Relaxed structures: SrNi4O8

In SrNi4O8, one O atom in 16 (site 2 of 2) was replaced by Al or Ge. All runs used one cell of 26 atoms, in which the atoms and the lattice relaxed.

Al substituting for O (site 2 of 2) in SrNi4O8 (R-3m), 1 in 16, spin-polarized, relaxed in r2SCAN:
26
Lattice="-5.7905 -0.1155 0.3528 2.798 -4.9414 -0.2844 -3.6341 -1.4714 11.1278" pbc="T T T"
Sr 2.749 -4.893 -0.229
O -0.102 -3.153 1.742
O -1.344 -0.78 1.996
O -2.992 -3.437 2.13
O -4.412 -0.965 2.277
Ni -1.475 -4.217 2.874
Ni -2.892 -1.764 3.044
Ni -4.396 -4.277 3.067
Ni -5.79 -1.827 3.242
O 0.009 -5.03 3.668
O -1.372 -2.563 3.824
O -4.44 -2.747 4.131
O -2.851 -5.278 4.231
Sr -5.786 -3.662 5.926
Al -2.747 -5.345 5.979
O -2.362 -3.809 6.742
O -6.704 -1.434 7.092
O -4.165 -1.192 7.154
Ni -2.478 -2.112 7.915
Ni -1.205 -4.595 8.066
Ni -5.42 -2.049 8.384
O -5.556 -5.549 9.212
O -6.716 -3.073 9.191
O -3.952 -2.852 9.16
O -2.513 -5.428 9.282
Ni -4.082 -4.594 9.621

Al substituting for O (site 2 of 2) in SrNi4O8 (R-3m), 1 in 16, spin-polarized, relaxed in PBEsol:
26
Lattice="-5.772 -0.1257 0.3341 2.7796 -4.8978 -0.2688 -3.59 -1.4813 11.1121" pbc="T T T"
Sr 2.723 -4.847 -0.219
O -0.067 -3.16 1.811
O -1.335 -0.771 2.003
O -2.993 -3.414 2.134
O -4.398 -0.946 2.279
Ni -1.478 -4.18 2.885
Ni -2.889 -1.748 3.041
Ni -4.383 -4.247 3.081
Ni -5.769 -1.805 3.252
O 0.003 -4.994 3.679
O -1.393 -2.54 3.824
O -4.412 -2.714 4.141
O -2.873 -5.205 4.25
Sr -5.818 -3.626 5.898
Al -2.751 -5.301 6.018
O -2.326 -3.755 6.773
O -6.679 -1.484 7.08
O -4.127 -1.214 7.15
Ni -2.445 -2.123 7.942
Ni -1.124 -4.567 8.027
Ni -5.367 -2.13 8.324
O -3.872 -2.842 9.136
O -5.499 -5.598 9.163
O -6.668 -3.081 9.176
O -2.485 -5.389 9.325
Ni -4.024 -4.607 9.32

Ge substituting for O (site 2 of 2) in SrNi4O8 (R-3m), 1 in 16, spin-polarized, relaxed in r2SCAN:
26
Lattice="-5.7617 0.0604 -0.3849 2.9332 -4.9596 0.3849 -2.0912 -2.0588 11.5985" pbc="T T T"
O -4.534 -0.649 1.474
O -2.952 -3.263 1.744
O -1.479 -0.711 1.744
O -0.253 -3.12 1.765
Ni -3.046 -1.508 2.604
Ni -1.594 -3.991 2.803
Ni -0.17 -1.523 2.803
Ni 1.328 -4.033 3.017
O -4.609 -2.304 3.457
O -1.567 -2.362 3.741
O -2.948 -4.83 3.786
O -0.205 -4.715 3.842
Sr -0.315 -3.084 5.739
O -4.72 -2.053 7.381
O -1.898 -2.17 7.576
O -0.478 -4.745 7.766
Ni -6.262 -2.917 8.287
Ni -4.758 -5.367 8.367
Ni -3.388 -2.994 8.367
Ge -1.783 -5.503 8.866
O -4.802 -3.76 9.211
O -3.437 -6.057 9.497
O -2.13 -3.794 9.497
O -0.84 -6.047 10.305
Sr -2.046 -2.085 11.399
Ni -1.821 -5.481 11.732
